Relaxed structures: PuBr3

In a sheet of PuBr3, every Br atom was replaced by Cl or I. Each began in the structure of PuBr3, and the atoms and the in-plane lattice relaxed within its symmetry.

A sheet of PuBr3, spin-polarized, relaxed in PBEsol:
8
Lattice="8.9722 0 0 0 3.9533 0 0 0 17.4763" pbc="T T F"
Br 6.729 0 6.537
Br 0.605 1.977 7.421
Br 3.881 1.977 7.421
Pu 6.729 1.977 8.57
Pu 2.243 0 8.906
Br 5.092 0 10.055
Br 8.367 0 10.055
Br 2.243 1.977 10.939

A sheet of PuCl3, spin-polarized, relaxed in PBEsol:
8
Lattice="8.4431 0 0 0 3.8463 0 0 0 17.2679" pbc="T T F"
Cl 6.332 0 6.597
Cl 0.572 1.923 7.421
Cl 3.649 1.923 7.421
Pu 6.332 1.923 8.459
Pu 2.111 0 8.809
Cl 4.794 0 9.846
Cl 7.871 0 9.846
Cl 2.111 1.923 10.671

A sheet of PuCl3, spin-polarized, relaxed in r2SCAN:
8
Lattice="8.6178 0 0 0 3.9568 0 0 0 17.2679" pbc="T T F"
Cl 6.463 0 6.521
Cl 0.587 1.978 7.435
Cl 3.721 1.978 7.435
Pu 6.463 1.978 8.406
Pu 2.154 0 8.862
Cl 4.896 0 9.833
Cl 8.03 0 9.833
Cl 2.154 1.978 10.747

A sheet of PuI3, spin-polarized, relaxed in PBEsol:
8
Lattice="9.7324 0 0 0 4.1446 0 0 0 18.0253" pbc="T T F"
I 7.299 0 6.593
I 0.653 2.072 7.575
I 4.213 2.072 7.575
Pu 7.299 2.072 8.846
Pu 2.433 0 9.179
I 5.519 0 10.451
I 9.08 0 10.451
I 2.433 2.072 11.432

A sheet of PuI3, spin-polarized, relaxed in r2SCAN:
8
Lattice="9.9742 0 0 0 4.3047 0 0 0 18.0253" pbc="T T F"
I 7.481 0 6.522
I 0.687 2.152 7.571
I 4.3 2.152 7.571
Pu 7.481 2.152 8.788
Pu 2.494 0 9.237
I 5.674 0 10.454
I 9.287 0 10.454
I 2.494 2.152 11.504
